Relaxed structures: MnFeGa4O8

In MnFeGa4O8 at 9 GPa, every Mn atom was replaced by Mg, Co or Zn. Each began in the structure of MnFeGa4O8, and the atoms and the lattice relaxed at 9 GPa within its symmetry.

MnFeGa4O8 (F-43m), at 9 GPa, relaxed in PBEsol (Quantum ESPRESSO) (doubtful):
{"group": "F-43m", "cell": {"a": 8.192}, "sites": [["Fe", "4a", 0, 0, 0], ["Ga", "16e", 0.1256, 0.1256, 0.3744], ["Mn", "4d", 0.25, 0.25, 0.75], ["O", "16e", 0.1164, 0.1164, 0.6164], ["O", "16e", 0.134, 0.134, 0.134]]}

MgFeGa4O8 (F-43m), at 9 GPa, spin-polarized, relaxed in PBEsol (Quantum ESPRESSO):
{"group": "F-43m", "cell": {"a": 8.246}, "sites": [["Fe", "4a", 0, 0, 0], ["Ga", "16e", 0.1243, 0.1243, 0.3757], ["Mg", "4d", 0.25, 0.25, 0.75], ["O", "16e", 0.1144, 0.1144, 0.6144], ["O", "16e", 0.136, 0.136, 0.136]]}

CoFeGa4O8 (F-43m), at 9 GPa, spin-polarized, relaxed in PBEsol (Quantum ESPRESSO):
{"group": "F-43m", "cell": {"a": 8.237}, "sites": [["Co", "4c", 0.25, 0.25, 0.25], ["Fe", "4a", 0, 0, 0], ["Ga", "16e", 0.1247, 0.1247, 0.6247], ["O", "16e", 0.1145, 0.1145, 0.3855], ["O", "16e", 0.1357, 0.1357, 0.8643]]}

ZnFeGa4O8 (F-43m), at 9 GPa, spin-polarized, relaxed in PBEsol (Quantum ESPRESSO):
{"group": "F-43m", "cell": {"a": 8.244}, "sites": [["Fe", "4a", 0, 0, 0], ["Ga", "16e", 0.1249, 0.1249, 0.6249], ["O", "16e", 0.1141, 0.1141, 0.3859], ["O", "16e", 0.1359, 0.1359, 0.8641], ["Zn", "4c", 0.25, 0.25, 0.25]]}
